Relaxed structures: Y2O3

Biaxial strain was applied to Y2O3 in the (10-10) plane. Positive strain is tensile. The atoms and the rest of the lattice relaxed, so that the only stress is the imposed one.

Y2O3 (P-3m1), -2% biaxial strain in the (10-10) plane, relaxed in PBEsol (VASP):
{"group": "C2/m", "cell": {"a": 6.471, "b": 3.564, "c": 5.667, "beta": 91.5}, "sites": [["O", "2a", 0, 0, 0], ["O", "4i", 0.1649, 0.5, 0.6487], ["Y", "4i", 0.1587, 0.5, 0.248]]}

Y2O3 (P-3m1), -2% biaxial strain in the (10-10) plane, relaxed in LDA (CP2K):
{"group": "C2/m", "cell": {"a": 6.409, "b": 3.534, "c": 5.588, "beta": 91.35}, "sites": [["O", "2a", 0, 0, 0], ["O", "4i", 0.1647, 0.5, 0.6489], ["Y", "4i", 0.1594, 0.5, 0.2472]]}

Y2O3 (P-3m1), -1% biaxial strain in the (10-10) plane, relaxed in PBEsol (VASP):
{"group": "C2/m", "cell": {"a": 6.381, "b": 3.6, "c": 5.725, "beta": 90.76}, "sites": [["O", "2a", 0, 0, 0], ["O", "4i", 0.1658, 0.5, 0.6475], ["Y", "4i", 0.1626, 0.5, 0.2483]]}

Y2O3 (P-3m1), -1% biaxial strain in the (10-10) plane, relaxed in LDA (CP2K):
{"group": "C2/m", "cell": {"a": 6.324, "b": 3.57, "c": 5.646, "beta": 90.68}, "sites": [["O", "2a", 0, 0, 0], ["O", "4i", 0.1657, 0.5, 0.6478], ["Y", "4i", 0.163, 0.5, 0.2476]]}

Y2O3 (P-3m1), +1% biaxial strain in the (10-10) plane, relaxed in PBEsol (VASP):
{"group": "C2/m", "cell": {"a": 6.227, "b": 3.673, "c": 5.841, "beta": 90.73}, "sites": [["O", "2a", 0, 0, 0], ["O", "4i", 0.1676, 0.5, 0.3542], ["Y", "4i", 0.1706, 0.5, 0.7506]]}

Y2O3 (P-3m1), +1% biaxial strain in the (10-10) plane, relaxed in LDA (CP2K):
{"group": "C2/m", "cell": {"a": 6.175, "b": 3.642, "c": 5.761, "beta": 90.67}, "sites": [["O", "2a", 0, 0, 0], ["O", "4i", 0.1677, 0.5, 0.354], ["Y", "4i", 0.1703, 0.5, 0.7512]]}

Y2O3 (P-3m1), +2% biaxial strain in the (10-10) plane, relaxed in PBEsol (VASP):
{"group": "C2/m", "cell": {"a": 6.161, "b": 3.71, "c": 5.899, "beta": 91.46}, "sites": [["O", "2a", 0, 0, 0], ["O", "4i", 0.1686, 0.5, 0.3548], ["Y", "4i", 0.1745, 0.5, 0.7498]]}

Y2O3 (P-3m1), +2% biaxial strain in the (10-10) plane, relaxed in LDA (CP2K):
{"group": "C2/m", "cell": {"a": 6.111, "b": 3.678, "c": 5.818, "beta": 91.32}, "sites": [["O", "2a", 0, 0, 0], ["O", "4i", 0.1688, 0.5, 0.3548], ["Y", "4i", 0.1739, 0.5, 0.7504]]}

Y2O3 (P-3m1), +2% biaxial strain in the (10-10) plane, other dimensions held, relaxed in PBEsol (VASP):
{"group": "C2/m", "cell": {"a": 6.299, "b": 3.71, "c": 5.899, "beta": 90.0}, "sites": [["O", "2a", 0, 0, 0], ["O", "4i", 0.1675, 0.5, 0.6458], ["Y", "4i", 0.1692, 0.5, 0.2511]]}

Y2O3 (P-3m1), +2% biaxial strain in the (10-10) plane, other dimensions held, relaxed in LDA (CP2K):
{"group": "C2/m", "cell": {"a": 6.246, "b": 3.678, "c": 5.818, "beta": 90.0}, "sites": [["O", "2a", 0, 0, 0], ["O", "4i", 0.1675, 0.5, 0.646], ["Y", "4i", 0.1691, 0.5, 0.2504]]}
